Relaxed structures: HfC

One point defect at a time was put into HfC: C vacancy; Hf vacancy; H interstitial. The perfect cell has 32 atoms. Its lattice was held, and the atoms relaxed.

A neutral Hf vacancy in HfC (Fm-3m), 32-atom cell, relaxed in r2SCAN (VASP):
{"group": "Im-3m", "cell": {"a": 9.268}, "sites": [["C", "8c", 0.25, 0.25, 0.25], ["C", "12d", 0, 0.25, 0.5], ["C", "12e", 0, 0, 0.2612], ["Hf", "6b", 0, 0, 0.5], ["Hf", "24h", 0, 0.2478, 0.2478]]}

A neutral Hf vacancy in HfC (Fm-3m), 32-atom cell, relaxed in PBE (VASP):
{"group": "Im-3m", "cell": {"a": 9.294}, "sites": [["C", "8c", 0.25, 0.25, 0.25], ["C", "12d", 0, 0.25, 0.5], ["C", "12e", 0, 0, 0.2604], ["Hf", "6b", 0, 0, 0.5], ["Hf", "24h", 0, 0.2479, 0.2479]]}

A neutral H interstitial in HfC (Fm-3m), 32-atom cell, relaxed in r2SCAN (VASP):
{"group": "R3m", "cell": {"a": 13.107, "c": 8.026}, "sites": [["C", "3a", 0, 0, 0.4972], ["C", "9b", 0.0832, 0.1664, 0.1709], ["C", "9b", 0.1664, 0.0832, 0.8358], ["C", "9b", 0.167, 0.334, 0.8365], ["C", "18c", 0.0001, 0.2505, 0.5036], ["H", "3a", 0, 0, 0.6385], ["Hf", "3a", 0, 0, 0.0024], ["Hf", "9b", 0.0869, 0.1739, 0.6719], ["Hf", "9b", 0.1669, 0.3338, 0.3365], ["Hf", "9b", 0.168, 0.084, 0.3361], ["Hf", "18c", 0.0005, 0.2499, 0.0036]]}
